Relaxed structures: LiI

Hydrostatic pressure was applied to LiI. The atoms and the lattice relaxed at each pressure.

LiI (Fm-3m), relaxed in PBE (ABINIT):
{"group": "Fm-3m", "cell": {"a": 6.021}, "sites": [["I", "4b", 0, 0, 0.5], ["Li", "4a", 0, 0, 0]]}

LiI (Fm-3m), at 1 GPa, relaxed in PBE (ABINIT):
{"group": "Fm-3m", "cell": {"a": 5.931}, "sites": [["I", "4b", 0, 0, 0.5], ["Li", "4a", 0, 0, 0]]}

LiI (Fm-3m), at 2 GPa, relaxed in PBE (ABINIT):
{"group": "Fm-3m", "cell": {"a": 5.857}, "sites": [["I", "4b", 0, 0, 0.5], ["Li", "4a", 0, 0, 0]]}

LiI (Fm-3m), at 3 GPa, relaxed in PBE (ABINIT):
{"group": "Fm-3m", "cell": {"a": 5.793}, "sites": [["I", "4b", 0, 0, 0.5], ["Li", "4a", 0, 0, 0]]}

LiI (Fm-3m), at 4 GPa, relaxed in PBE (ABINIT):
{"group": "Fm-3m", "cell": {"a": 5.737}, "sites": [["I", "4b", 0, 0, 0.5], ["Li", "4a", 0, 0, 0]]}
